Crystal record: Li2Zn2GaSb (R3m)

The starting structure is that of Li2Si (R-3m), with half of the Li replaced by Zn and Si replaced by equal parts of Ga and Sb in one ordered arrangement.

Structure relaxed by LDA in the program VASP. Relaxed separately: the machine-learned potential MACE-MPA-0.

Computing times, on virtual CPUs of a shared server
Method | k-points | One run
LDA (VASP) | 10×10×10 | 3 min on 1 CPU
MACE-MPA-0 | n/a | under 1 s on 1 CPU
One run is the wall time to compute the 6-atom cell from scratch, at fixed geometry with those k-points, plus any analysis of its bands, orbitals and charges, which differs between methods.

A machine-learned potential finds that this structure, once disturbed, distorts and gains at least 27 meV per atom. The density of states is a broadened average over interpolated bands, and can be 20% or more from the value at the Fermi level itself. The k-mesh alone can make changes of about 3% in the density of states, so its trend here is hardly resolved.

Trigonal, R3m (No. 160, hexagonal axes), with a = 4.348 Å, c = 19.294 Å
Li 3a (0, 0, 0.3677), 3a (0, 0, 0.8011)
Zn 3a (0, 0, 0.5774), 3a (0, 0, 0.2240)
Ga 3a (0, 0, 0.9450)
Sb 3a (0, 0, 0.0848)

Formation energy (eV/atom): LDA gives −0.225, MACE-MPA-0 gives −0.240
Volume per atom (Å³): LDA gives 17.55, MACE-MPA-0 gives 19.50
Density of states at E_F (states/eV per atom): LDA gives 0.28

It has no band gap in LDA.

At 0 K, MACE-MPA-0 finds it unstable, with imaginary vibration at the zone centre (down to 36i cm⁻¹).